Computed properties of Ba2SrScTi2O9 (P-3m1)

This crystal was derived from Ba3ScTi2O9 (P-3m1) by replacing 33.3% of the Ba by Ca in an ordered pattern, then replacing Ca by Sr.

The geometry is from r2SCAN (our DFT code, 500 eV cutoff) under symmetry constraints. Values from the hybrid HSE06 (our DFT code), the machine-learned potential MACE-MPA-0 and the hybrid HSEsol (our DFT code) follow a separate relaxation.

Computing times, on virtual CPUs of a shared AMD EPYC server
Method | k-points | One run
r2SCAN (our DFT code) | 6×6×4 | 43 s on 1 CPU
r2SCAN (VASP) | 6×6×4 | not given
mBEEF (VASP) | 6×6×4 | not given
r2SCAN (our DFT code, second run) | 6×6×4 | 32 s on 1 CPU
HSE06 (our DFT code) | 6×6×4 | 48 s on 4 CPUs
HSEsol (our DFT code) | 6×6×4 | 49 s on 4 CPUs
MACE-MPA-0 | n/a | under 1 s on 1 CPU
One run is the wall time to compute the 15-atom cell from scratch, at fixed geometry with those k-points, plus any analysis of its bands, orbitals and charges, which differs between methods.

HSE06 tends to make a metal's bands too wide and its moments too large, so a GGA is often nearer to measurement. HSEsol tends to make a metal's bands too wide and its moments too large, so a GGA is often nearer to measurement. HSEsol is HSE06's screened hybrid on PBEsol in place of PBE. The density of states is a broadened average over interpolated bands, and can be 20% or more from the value at the Fermi level itself.

Trigonal, P-3m1 (No. 164), with a = 5.691 Å, c = 6.993 Å
O 3e (0, 1/2, 0), 6i (0.3416, 0.1708, 0.321)
Sc 1b (0, 0, 1/2)
Ti 2d (2/3, 1/3, 0.167)
Sr 1a (0, 0, 0)
Ba 2d (1/3, 2/3, 0.330)

At 0 K, LDA in our DFT code finds no imaginary vibration at the zone centre.

Property | r2SCAN | HSE06 | MACE-MPA-0 | HSEsol
Formation energy (eV/atom) | −3.317 | −3.097 | −3.170 | n/a
Volume per atom (Å³) | 13.08 | 12.97 | 13.40 | 12.64
Bulk modulus (GPa) | n/a | n/a | 144 | n/a
Density of states within 0.4 eV of E_F (states/eV per atom) | 0.50 | 0.39 | n/a | 0.39
Highest phonon at Γ (cm⁻¹) | n/a | 736 | 680 | n/a

It has no band gap in r2SCAN, and the states at the Fermi level are mainly O p. It has none in HSE06 or HSEsol either.